Crystal record: MnFeSb (P-62m)

MnFeSb was derived from MnFeAs (P-62m) by replacing As by Sb.

r2SCAN: meta-GGA DFT (VASP), gave the structure
PBEsol: plane-wave DFT (VASP), relaxed for itself
PET-OMat-S: machine-learned potential, relaxed for itself

Computing times, on virtual CPUs of a shared Intel Xeon server
Method | k-points | One run
r2SCAN (VASP) | 6×6×9 | not given
r2SCAN (GPAW) | 6×6×9 | 4.8 min on 8 CPUs
PBEsol (VASP) | 6×6×9 | not given
SCAN (VASP) | 6×6×9 | not given
PET-OMat-S | n/a | under 1 s on 1 CPU
One run is the wall time to compute the 9-atom cell from scratch, at fixed geometry with those k-points, plus any analysis of its bands, orbitals and charges, which differs between methods.

A machine-learned potential finds that this structure, once disturbed, distorts and gains at least 30 meV per atom. r2SCAN tends to overstate a metal's moments. The formation energy's elemental references include antiferromagnetic fcc Mn. Bulk MnFeSb was computed with parallel spins. At its relaxed geometry under PBEsol, the lower of two antiparallel starts ends about 100 meV per magnetic atom higher, and no other order was tried. That test may not hold for r2SCAN, which finds much larger moments.

{"space_group": "P-62m (No. 189)", "abc_angstrom": [7.049, 7.049, 3.423], "angles": [90, 90, 120], "sites": [["Mn", "3g", 0, 0.6152, 0.5], ["Fe", "3f", 0, 0.2742, 0], ["Sb", "2c", 0.3333, 0.6667, 0], ["Sb", "1b", 0, 0, 0.5]]}

Property | Method and value
Formation energy (eV/atom) | r2SCAN gives 0.136, PBEsol gives 0.157, PET-OMat-S gives 0.164
Spin moment per atom (μB) | r2SCAN gives 1.91, PBEsol gives 1.50
Volume per atom (Å³) | r2SCAN gives 16.36, PBEsol gives 15.00, PET-OMat-S gives 15.78
Bulk modulus (GPa) | PET-OMat-S gives 99

It has no band gap in r2SCAN, and the states at the Fermi level are mainly Fe d.

At 0 K, PET-OMat-S finds it unstable, with imaginary vibration in a supercell of 72 atoms (down to 49i cm⁻¹). In r2SCAN it is unstable against its elements.